Relaxed structures: CdAl2SnO6

Biaxial strain was applied to CdAl2SnO6 in the (0001) plane. Positive strain is tensile. Indices refer to the conventional cell of the ordered crystal (P-3m1). The atoms and the rest of the lattice relaxed, so that the only stress is the imposed one.

CdAl2SnO6 (P-3m1), -1.5% biaxial strain in the (0001) plane, relaxed in r2SCAN+D3(BJ) (VASP) (doubtful: two programs disagree under rev-vdW-DF2):
{"group": "P-3m1", "cell": {"a": 3.107, "c": 13.792}, "sites": [["Al", "2d", "1/3", "2/3", 0.7775], ["Cd", "1a", 0, 0, 0], ["O", "2c", 0, 0, 0.2597], ["O", "2d", "1/3", "2/3", 0.5743], ["O", "2d", "1/3", "2/3", 0.9002], ["Sn", "1b", 0, 0, 0.5]]}

CdAl2SnO6 (P-3m1), -1.5% biaxial strain in the (0001) plane, relaxed in rev-vdW-DF2 (VASP) (doubtful: two programs disagree under rev-vdW-DF2):
{"group": "P-3m1", "cell": {"a": 3.145, "c": 13.811}, "sites": [["Al", "2d", "1/3", "2/3", 0.7769], ["Cd", "1a", 0, 0, 0], ["O", "2c", 0, 0, 0.2597], ["O", "2d", "1/3", "2/3", 0.5753], ["O", "2d", "1/3", "2/3", 0.9008], ["Sn", "1b", 0, 0, 0.5]]}

CdAl2SnO6 (P-3m1), -1.5% biaxial strain in the (0001) plane, relaxed in LDA (CP2K):
{"group": "P-3m1", "cell": {"a": 3.133, "c": 13.091}, "sites": [["Al", "2d", "1/3", "2/3", 0.7695], ["Cd", "1a", 0, 0, 0], ["O", "2c", 0, 0, 0.2667], ["O", "2d", "1/3", "2/3", 0.576], ["O", "2d", "1/3", "2/3", 0.8988], ["Sn", "1b", 0, 0, 0.5]]}

CdAl2SnO6 (P-3m1), -0.75% biaxial strain in the (0001) plane, relaxed in r2SCAN+D3(BJ) (VASP):
{"group": "P-3m1", "cell": {"a": 3.13, "c": 13.617}, "sites": [["Al", "2d", "1/3", "2/3", 0.7756], ["Cd", "1a", 0, 0, 0], ["O", "2c", 0, 0, 0.2611], ["O", "2d", "1/3", "2/3", 0.5744], ["O", "2d", "1/3", "2/3", 0.9], ["Sn", "1b", 0, 0, 0.5]]}

CdAl2SnO6 (P-3m1), -0.75% biaxial strain in the (0001) plane, relaxed in rev-vdW-DF2 (VASP):
{"group": "P-3m1", "cell": {"a": 3.169, "c": 13.589}, "sites": [["Al", "2d", "1/3", "2/3", 0.7741], ["Cd", "1a", 0, 0, 0], ["O", "2c", 0, 0, 0.2618], ["O", "2d", "1/3", "2/3", 0.5757], ["O", "2d", "1/3", "2/3", 0.9002], ["Sn", "1b", 0, 0, 0.5]]}

CdAl2SnO6 (P-3m1), -0.75% biaxial strain in the (0001) plane, relaxed in LDA (CP2K):
{"group": "P-3m1", "cell": {"a": 3.157, "c": 12.861}, "sites": [["Al", "2d", "1/3", "2/3", 0.7663], ["Cd", "1a", 0, 0, 0], ["O", "2c", 0, 0, 0.2688], ["O", "2d", "1/3", "2/3", 0.5765], ["O", "2d", "1/3", "2/3", 0.8981], ["Sn", "1b", 0, 0, 0.5]]}

CdAl2SnO6 (P-3m1), +0.75% biaxial strain in the (0001) plane, relaxed in r2SCAN+D3(BJ) (VASP) (doubtful: two programs disagree under rev-vdW-DF2):
{"group": "P-3m1", "cell": {"a": 3.178, "c": 13.126}, "sites": [["Al", "2d", "1/3", "2/3", 0.769], ["Cd", "1a", 0, 0, 0], ["O", "2c", 0, 0, 0.2668], ["O", "2d", "1/3", "2/3", 0.575], ["O", "2d", "1/3", "2/3", 0.8982], ["Sn", "1b", 0, 0, 0.5]]}

CdAl2SnO6 (P-3m1), +0.75% biaxial strain in the (0001) plane, relaxed in rev-vdW-DF2 (VASP) (doubtful: two programs disagree under rev-vdW-DF2):
{"group": "P-3m1", "cell": {"a": 3.217, "c": 13.052}, "sites": [["Al", "2d", "1/3", "2/3", 0.7666], ["Cd", "1a", 0, 0, 0], ["O", "2c", 0, 0, 0.2674], ["O", "2d", "1/3", "2/3", 0.5768], ["O", "2d", "1/3", "2/3", 0.8983], ["Sn", "1b", 0, 0, 0.5]]}

CdAl2SnO6 (P-3m1), +0.75% biaxial strain in the (0001) plane, relaxed in LDA (CP2K):
{"group": "P-3m1", "cell": {"a": 3.205, "c": 12.381}, "sites": [["Al", "2d", "1/3", "2/3", 0.7594], ["Cd", "1a", 0, 0, 0], ["O", "2c", 0, 0, 0.2743], ["O", "2d", "1/3", "2/3", 0.5769], ["O", "2d", "1/3", "2/3", 0.8965], ["Sn", "1b", 0, 0, 0.5]]}

CdAl2SnO6 (P-3m1), +1.5% biaxial strain in the (0001) plane, relaxed in r2SCAN+D3(BJ) (VASP) (doubtful: two programs disagree under rev-vdW-DF2):
{"group": "P-3m1", "cell": {"a": 3.201, "c": 12.807}, "sites": [["Al", "2d", "1/3", "2/3", 0.7641], ["Cd", "1a", 0, 0, 0], ["O", "2c", 0, 0, 0.2711], ["O", "2d", "1/3", "2/3", 0.5754], ["O", "2d", "1/3", "2/3", 0.8966], ["Sn", "1b", 0, 0, 0.5]]}

CdAl2SnO6 (P-3m1), +1.5% biaxial strain in the (0001) plane, relaxed in rev-vdW-DF2 (VASP) (doubtful: two programs disagree under rev-vdW-DF2):
{"group": "P-3m1", "cell": {"a": 3.24, "c": 12.758}, "sites": [["Al", "2d", "1/3", "2/3", 0.7621], ["Cd", "1a", 0, 0, 0], ["O", "2c", 0, 0, 0.271], ["O", "2d", "1/3", "2/3", 0.5773], ["O", "2d", "1/3", "2/3", 0.8971], ["Sn", "1b", 0, 0, 0.5]]}

CdAl2SnO6 (P-3m1), +1.5% biaxial strain in the (0001) plane, relaxed in LDA (CP2K):
{"group": "P-3m1", "cell": {"a": 3.229, "c": 12.165}, "sites": [["Al", "2d", "1/3", "2/3", 0.7562], ["Cd", "1a", 0, 0, 0], ["O", "2c", 0, 0, 0.2771], ["O", "2d", "1/3", "2/3", 0.5767], ["O", "2d", "1/3", "2/3", 0.8957], ["Sn", "1b", 0, 0, 0.5]]}

CdAl2SnO6 (P-3m1), +1.5% biaxial strain in the (0001) plane, other dimensions held, relaxed in r2SCAN+D3(BJ) (VASP) (doubtful: two programs disagree under rev-vdW-DF2):
{"group": "P-3m1", "cell": {"a": 3.201, "c": 13.39}, "sites": [["Al", "2d", "1/3", "2/3", 0.7734], ["Cd", "1a", 0, 0, 0], ["O", "2c", 0, 0, 0.2622], ["O", "2d", "1/3", "2/3", 0.5734], ["O", "2d", "1/3", "2/3", 0.9003], ["Sn", "1b", 0, 0, 0.5]]}

CdAl2SnO6 (P-3m1), +1.5% biaxial strain in the (0001) plane, other dimensions held, relaxed in rev-vdW-DF2 (VASP) (doubtful: two programs disagree under rev-vdW-DF2):
{"group": "P-3m1", "cell": {"a": 3.24, "c": 13.324}, "sites": [["Al", "2d", "1/3", "2/3", 0.771], ["Cd", "1a", 0, 0, 0], ["O", "2c", 0, 0, 0.2631], ["O", "2d", "1/3", "2/3", 0.5752], ["O", "2d", "1/3", "2/3", 0.9003], ["Sn", "1b", 0, 0, 0.5]]}

CdAl2SnO6 (P-3m1), +1.5% biaxial strain in the (0001) plane, other dimensions held, relaxed in LDA (CP2K):
{"group": "P-3m1", "cell": {"a": 3.229, "c": 12.635}, "sites": [["Al", "2d", "1/3", "2/3", 0.7629], ["Cd", "1a", 0, 0, 0], ["O", "2c", 0, 0, 0.2705], ["O", "2d", "1/3", "2/3", 0.576], ["O", "2d", "1/3", "2/3", 0.8981], ["Sn", "1b", 0, 0, 0.5]]}
